Relaxed structures: Li4UO5

In Li4UO5, one O atom in 20 (next to 5 Li and 1 U) was replaced by H, P or Se. All runs used one cell of 40 atoms, in which the atoms and the lattice relaxed.

Li4UO5 (I4/m), relaxed in PBEsol:
{"group": "I4/m", "cell": {"a": 6.683, "c": 4.412}, "sites": [["Li", "8h", 0.0837, 0.6858, 0.5], ["O", "2b", 0, 0, 0.5], ["O", "8h", 0.0884, 0.7116, 0], ["U", "2a", 0, 0, 0]]}

H substituting for O (next to 5 Li and 1 U) in Li4UO5 (I4/m), 1 in 20, spin-polarized, relaxed in PBEsol:
40
Lattice="-0.0194 6.686 -4.4017 -0.0194 6.686 4.4017 6.7454 -0.0194 -4.4017" pbc="T T T"
Li 4.58 7.228 -6.728
Li 6.165 4.568 -6.587
O 6.697 6.675 -6.565
Li 5.501 2.748 -4.402
O 6.163 4.763 -4.402
Li 3.828 5.392 -4.402
O 1.937 6.099 -4.402
U -0.003 6.68 -4.402
H 4.673 7.259 -4.402
Li 2.644 7.981 -4.402
Li 5.474 9.573 -4.402
O 3.368 9.995 -4.402
O 6.137 11.416 -4.402
O 2.789 1.386 -2.201
O 5.31 2.734 -2.202
U 3.369 3.326 -2.202
O 1.431 3.922 -2.203
Li 6.165 4.568 -2.217
O 3.967 5.265 -2.23
Li 2.144 6.107 -2.19
O 6.697 6.675 -2.238
O 2.77 8.072 -2.2
Li 0.508 8.805 -2.192
O 5.29 9.42 -2.199
U 3.349 10.012 -2.199
O 1.412 10.608 -2.198
O 3.948 11.951 -2.172
Li 4.58 7.228 -2.075
O 0.611 1.929 0
Li 1.275 3.906 0
Li 3.912 5.438 0
O 2 6.076 0
U 0.045 6.667 0
O 4.796 7.259 0
Li 2.844 7.886 0
O 0.506 8.598 0
O 3.345 10.013 0
Li 1.236 10.599 0
Li 2.144 6.107 2.19
Li 0.508 8.805 2.192

H substituting for O (next to 5 Li and 1 U) in Li4UO5 (I4/m), 1 in 20, spin-polarized, relaxed in r2SCAN:
40
Lattice="-0.0098 6.7011 -4.4333 -0.0098 6.7011 4.4333 6.7456 -0.0097 -4.4333" pbc="T T T"
Li 4.595 7.223 -6.788
Li 6.189 4.595 -6.595
O 6.704 6.7 -6.647
Li 5.533 2.82 -4.433
O 6.163 4.747 -4.433
Li 3.841 5.406 -4.433
O 1.945 6.123 -4.433
U 0.013 6.695 -4.433
H 4.622 7.271 -4.433
Li 2.695 7.986 -4.433
Li 5.511 9.621 -4.433
O 3.392 10.018 -4.433
O 6.167 11.463 -4.433
Li 6.189 4.595 -2.272
O 2.808 1.4 -2.224
O 5.312 2.763 -2.22
U 3.375 3.337 -2.218
O 1.444 3.919 -2.214
O 3.961 5.274 -2.238
Li 2.146 6.142 -2.165
O 6.704 6.7 -2.219
O 2.798 8.101 -2.21
Li 0.507 8.82 -2.171
O 5.302 9.464 -2.213
U 3.366 10.038 -2.215
O 1.434 10.62 -2.22
O 3.951 11.975 -2.195
Li 4.595 7.223 -2.079
O 0.615 1.921 0
Li 1.271 3.935 0
Li 3.888 5.462 0
O 2.026 6.092 0
U 0.039 6.689 0
O 4.811 7.27 0
Li 2.833 7.906 0
O 0.522 8.66 0
O 3.356 10.046 0
Li 1.237 10.57 0
Li 2.146 6.142 2.165
Li 0.507 8.82 2.171

P substituting for O (next to 5 Li and 1 U) in Li4UO5 (I4/m), 1 in 20, spin-polarized, relaxed in PBEsol:
40
Lattice="-0.0132 6.8081 -4.4052 -0.0132 6.8081 4.4052 6.9129 -0.0136 -4.4052" pbc="T T T"
Li 4.633 7.242 -6.817
Li 6.41 4.64 -6.563
Li 5.698 2.889 -4.405
O 3.471 3.432 -4.405
O 6.443 4.86 -4.405
Li 3.852 5.361 -4.405
O 1.947 6.252 -4.405
P 4.675 7.645 -4.405
Li 2.419 8.23 -4.405
Li 5.813 9.826 -4.405
O 6.389 11.609 -4.405
U 6.884 13.558 -4.405
O 2.81 1.459 -2.348
O 5.455 2.897 -2.267
Li 2.184 6.209 -2.261
U 3.475 3.36 -2.192
O 1.521 3.94 -2.228
Li 6.41 4.64 -2.248
O 3.993 5.319 -2.212
O 0.068 6.738 -2.225
Li 0.563 8.965 -2.184
U 3.462 10.168 -2.213
O 1.508 10.748 -2.178
O 3.979 12.127 -2.194
O 2.797 8.267 -2.057
O 5.442 9.705 -2.138
Li 4.633 7.242 -1.993
O 0.568 1.921 0
O 3.313 3.527 0
Li 1.356 4.002 0
Li 3.904 5.513 0
O 2.061 6.22 0
U 0.142 6.776 0
O 4.929 7.284 0
Li 2.894 8.077 0
O 0.56 8.74 0
Li 1.339 10.766 0
O 0.068 6.738 2.225
Li 0.563 8.965 2.184
Li 2.184 6.209 2.261

P substituting for O (next to 5 Li and 1 U) in Li4UO5 (I4/m), 1 in 20, spin-polarized, relaxed in r2SCAN:
40
Lattice="-0.0234 6.8191 -4.4317 -0.0234 6.8191 4.4317 6.9763 -0.0239 -4.4317" pbc="T T T"
Li 4.627 7.233 -6.865
Li 6.543 4.615 -6.592
Li 5.773 2.934 -4.432
O 3.466 3.462 -4.432
O 6.557 4.848 -4.432
Li 3.741 5.398 -4.432
O 1.937 6.27 -4.432
P 4.736 7.606 -4.432
Li 2.451 8.228 -4.432
Li 5.838 9.839 -4.432
O 6.453 11.609 -4.432
U 6.925 13.564 -4.432
O 2.869 1.462 -2.381
O 5.489 2.932 -2.297
Li 6.543 4.615 -2.272
Li 2.185 6.257 -2.271
U 3.496 3.374 -2.214
O 1.524 3.912 -2.233
O 3.964 5.339 -2.217
O 0.101 6.744 -2.241
Li 0.527 8.977 -2.206
U 3.473 10.193 -2.217
O 1.5 10.731 -2.199
O 3.94 12.158 -2.215
O 2.846 8.281 -2.05
O 5.465 9.752 -2.134
Li 4.627 7.233 -1.999
O 0.575 1.92 0
O 3.347 3.5 0
Li 1.364 3.95 0
Li 3.899 5.52 0
O 2.086 6.255 0
U 0.164 6.787 0
O 4.97 7.265 0
Li 2.951 8.082 0
O 0.536 8.761 0
Li 1.311 10.728 0
O 0.101 6.744 2.241
Li 0.527 8.977 2.206
Li 2.185 6.257 2.271

Se substituting for O (next to 5 Li and 1 U) in Li4UO5 (I4/m), 1 in 20, relaxed in PBEsol:
40
Lattice="-0.0852 6.8101 -4.3709 -0.0852 6.8101 4.3709 7.2033 -0.0845 -4.3709" pbc="T T T"
Li 4.585 7.253 -6.829
Li 6.806 4.442 -6.485
Li 5.973 2.809 -4.371
O 3.421 3.504 -4.371
O 6.81 4.732 -4.371
Li 3.721 5.471 -4.371
O 1.869 6.211 -4.371
Se 4.829 7.587 -4.371
Li 2.463 8.144 -4.371
Li 6.05 9.673 -4.371
O 6.617 11.485 -4.371
U 7.032 13.446 -4.371
O 2.907 1.467 -2.317
O 5.524 2.954 -2.341
Li 6.806 4.442 -2.257
U 3.566 3.399 -2.179
O 1.569 3.892 -2.183
Li 2.148 6.17 -2.186
O 0.105 6.703 -2.169
Li 0.812 8.829 -2.17
U 3.481 10.209 -2.192
O 1.484 10.702 -2.188
O 3.876 12.178 -2.238
O 3.961 5.368 -2.133
O 2.822 8.277 -2.054
O 5.439 9.764 -2.03
Li 4.585 7.253 -1.913
O 0.611 1.857 0
O 3.37 3.511 0
Li 1.412 3.95 0
Li 3.885 5.545 0
O 2.039 6.258 0
U 0.087 6.739 0
O 5.166 7.18 0
Li 2.642 8.198 0
O 0.607 8.686 0
Li 1.311 10.806 0
Li 2.148 6.17 2.186
O 0.105 6.703 2.169
Li 0.812 8.829 2.17

Se substituting for O (next to 5 Li and 1 U) in Li4UO5 (I4/m), 1 in 20, relaxed in BLYP (doubtful):
40
Lattice="-0.1477 7.0493 -4.4424 -0.1477 7.0493 4.4424 7.5449 -0.1492 -4.4424" pbc="T T T"
Li 7.222 4.43 -6.584
Li 6.281 2.995 -4.442
O 3.404 3.75 -4.442
O 7.244 4.792 -4.442
Li 3.651 5.721 -4.442
O 1.925 6.586 -4.442
Se 5.086 7.72 -4.442
Li 2.609 8.444 -4.442
Li 6.272 9.952 -4.442
O 7.006 11.78 -4.442
Li 4.808 0.376 -2.552
O 3.109 1.523 -2.413
O 5.64 3.208 -2.434
Li 7.222 4.43 -2.3
O 1.431 10.894 -2.25
O 3.753 12.626 -2.338
U 3.643 3.55 -2.231
O 1.578 3.844 -2.192
Li 2.234 6.583 -2.184
O 0.175 6.929 -2.192
Li 0.903 9.024 -2.183
U 3.495 10.6 -2.211
O 3.901 5.577 -2.104
O 2.961 8.572 -2.029
O 5.493 10.258 -2.009
Li 4.661 7.425 -1.89
O 0.575 1.885 0
O 3.441 3.51 0
Li 1.38 3.833 0
Li 3.875 5.751 0
O 2.085 6.589 0
U 0.08 6.934 0
O 5.446 7.207 0
Li 2.605 8.5 0
O 0.564 8.949 0
Li 1.22 10.984 0
U -0.241 13.971 0
Li 2.234 6.583 2.184
O 0.175 6.929 2.192
Li 0.903 9.024 2.183

Se substituting for O (next to 5 Li and 1 U) in Li4UO5 (I4/m), 1 in 20, relaxed in r2SCAN:
40
Lattice="-0.1042 6.8247 -4.3921 -0.1042 6.8247 4.3921 7.2603 -0.104 -4.3921" pbc="T T T"
Li 4.58 7.256 -6.87
Li 6.885 4.409 -6.513
Li 6.025 2.817 -4.392
O 3.408 3.532 -4.392
O 6.886 4.709 -4.392
Li 3.682 5.493 -4.392
O 1.861 6.238 -4.392
Se 4.864 7.568 -4.392
Li 2.48 8.161 -4.392
Li 6.082 9.67 -4.392
O 6.661 11.481 -4.392
O 5.536 2.979 -2.369
O 2.934 1.467 -2.341
Li 6.885 4.409 -2.271
O 3.837 12.209 -2.269
U 3.576 3.411 -2.192
O 1.566 3.871 -2.192
Li 2.151 6.214 -2.187
O 0.117 6.713 -2.177
Li 0.824 8.821 -2.173
U 3.472 10.236 -2.2
O 1.462 10.695 -2.201
O 3.941 5.384 -2.123
O 2.83 8.292 -2.051
O 5.432 9.804 -2.023
Li 4.58 7.256 -1.914
O 0.615 1.856 0
O 3.366 3.493 0
Li 1.396 3.89 0
Li 3.867 5.559 0
O 2.04 6.29 0
U 0.082 6.742 0
O 5.208 7.165 0
Li 2.624 8.225 0
O 0.593 8.697 0
Li 1.283 10.801 0
U -0.204 13.553 0
Li 2.151 6.214 2.187
O 0.117 6.713 2.177
Li 0.824 8.821 2.173
